Relaxed structures: NaIn2I3

Biaxial strain was applied to NaIn2I3 in the (010) plane. Positive strain is tensile. The atoms and the rest of the lattice relaxed, so that the only stress is the imposed one.

NaIn2I3 (Immm), relaxed in LDA (our DFT code):
{"group": "Immm", "cell": {"a": 4.577, "b": 6.594, "c": 14.082}, "sites": [["I", "2d", 0, 0.5, 0], ["I", "4j", 0, 0.5, 0.3478], ["In", "4i", 0, 0, 0.3316], ["Na", "2a", 0, 0, 0]]}

NaIn2I3 (Immm), relaxed in SCAN+rVV10 (VASP):
{"group": "Immm", "cell": {"a": 4.633, "b": 6.767, "c": 14.714}, "sites": [["I", "2d", 0, 0.5, 0], ["I", "4j", 0, 0.5, 0.3519], ["In", "4i", 0, 0, 0.3325], ["Na", "2a", 0, 0, 0]]}

NaIn2I3 (Immm), -1.5% biaxial strain in the (010) plane, relaxed in r2SCAN (our DFT code):
{"group": "C2/m", "cell": {"a": 8.306, "b": 14.532, "c": 4.652, "beta": 124.05}, "sites": [["I", "2d", 0, 0.5, 0.5], ["I", "4h", 0, 0.1497, 0.5], ["In", "4g", 0, 0.3313, 0], ["Na", "2a", 0, 0, 0]]}

NaIn2I3 (Immm), -1.5% biaxial strain in the (010) plane, relaxed in PBEsol (VASP):
{"group": "C2/m", "cell": {"a": 8.163, "b": 14.124, "c": 4.606, "beta": 124.33}, "sites": [["I", "2d", 0, 0.5, 0.5], ["I", "4h", 0, 0.1528, 0.5], ["In", "4g", 0, 0.3313, 0], ["Na", "2a", 0, 0, 0]]}

NaIn2I3 (Immm), -1.5% biaxial strain in the (010) plane, relaxed in LDA (our DFT code):
{"group": "Immm", "cell": {"a": 4.508, "b": 6.613, "c": 13.871}, "sites": [["I", "2d", 0, 0.5, 0], ["I", "4j", 0, 0.5, 0.3482], ["In", "4i", 0, 0, 0.331], ["Na", "2a", 0, 0, 0]]}

NaIn2I3 (Immm), -3% biaxial strain in the (010) plane, relaxed in r2SCAN (our DFT code):
{"group": "C2/m", "cell": {"a": 8.291, "b": 14.311, "c": 4.581, "beta": 123.53}, "sites": [["I", "2d", 0, 0.5, 0.5], ["I", "4h", 0, 0.1497, 0.5], ["In", "4g", 0, 0.3306, 0], ["Na", "2a", 0, 0, 0]]}

NaIn2I3 (Immm), -3% biaxial strain in the (010) plane, relaxed in PBEsol (VASP):
{"group": "C2/m", "cell": {"a": 8.142, "b": 13.909, "c": 4.535, "beta": 123.84}, "sites": [["I", "2d", 0, 0.5, 0.5], ["I", "4h", 0, 0.1524, 0.5], ["In", "4g", 0, 0.3307, 0], ["Na", "2a", 0, 0, 0]]}

NaIn2I3 (Immm), -3% biaxial strain in the (010) plane, relaxed in LDA (our DFT code):
{"group": "Immm", "cell": {"a": 4.44, "b": 6.633, "c": 13.66}, "sites": [["I", "2d", 0, 0.5, 0], ["I", "4j", 0, 0.5, 0.3486], ["In", "4i", 0, 0, 0.3304], ["Na", "2a", 0, 0, 0]]}

NaIn2I3 (Immm), -4.5% biaxial strain in the (010) plane, relaxed in r2SCAN (our DFT code):
{"group": "C2/m", "cell": {"a": 8.278, "b": 14.09, "c": 4.51, "beta": 123.0}, "sites": [["I", "2d", 0, 0.5, 0.5], ["I", "4h", 0, 0.1496, 0.5], ["In", "4g", 0, 0.33, 0], ["Na", "2a", 0, 0, 0]]}

NaIn2I3 (Immm), -4.5% biaxial strain in the (010) plane, relaxed in PBEsol (VASP):
{"group": "C2/m", "cell": {"a": 8.122, "b": 13.694, "c": 4.465, "beta": 123.34}, "sites": [["I", "2d", 0, 0.5, 0.5], ["I", "4h", 0, 0.1519, 0.5], ["In", "4g", 0, 0.3302, 0], ["Na", "2a", 0, 0, 0]]}

NaIn2I3 (Immm), -4.5% biaxial strain in the (010) plane, relaxed in LDA (our DFT code):
{"group": "Immm", "cell": {"a": 4.371, "b": 6.652, "c": 13.448}, "sites": [["I", "2d", 0, 0.5, 0], ["I", "4j", 0, 0.5, 0.349], ["In", "4i", 0, 0, 0.3299], ["Na", "2a", 0, 0, 0]]}

NaIn2I3 (Immm), -4.5% biaxial strain in the (010) plane, other dimensions held, relaxed in r2SCAN (our DFT code):
{"group": "Immm", "cell": {"a": 4.51, "b": 6.851, "c": 14.09}, "sites": [["I", "2d", 0, 0.5, 0], ["I", "4j", 0, 0.5, 0.3505], ["In", "4i", 0, 0, 0.33], ["Na", "2a", 0, 0, 0]]}

NaIn2I3 (Immm), -4.5% biaxial strain in the (010) plane, other dimensions held, relaxed in PBEsol (VASP):
{"group": "Immm", "cell": {"a": 4.465, "b": 6.719, "c": 13.694}, "sites": [["I", "2d", 0, 0.5, 0], ["I", "4j", 0, 0.5, 0.3481], ["In", "4i", 0, 0, 0.3302], ["Na", "2a", 0, 0, 0]]}

NaIn2I3 (Immm), -4.5% biaxial strain in the (010) plane, other dimensions held, relaxed in LDA (our DFT code):
{"group": "Immm", "cell": {"a": 4.371, "b": 6.594, "c": 13.448}, "sites": [["I", "2d", 0, 0.5, 0], ["I", "4j", 0, 0.5, 0.349], ["In", "4i", 0, 0, 0.3299], ["Na", "2a", 0, 0, 0]]}

NaIn2I3 (Immm), -4.5% biaxial strain in the (010) plane, other dimensions held, relaxed in SCAN+rVV10 (VASP):
{"group": "Immm", "cell": {"a": 4.425, "b": 6.762, "c": 14.056}, "sites": [["I", "2d", 0, 0.5, 0], ["I", "4j", 0, 0.5, 0.3518], ["In", "4i", 0, 0, 0.3285], ["Na", "2a", 0, 0, 0]]}
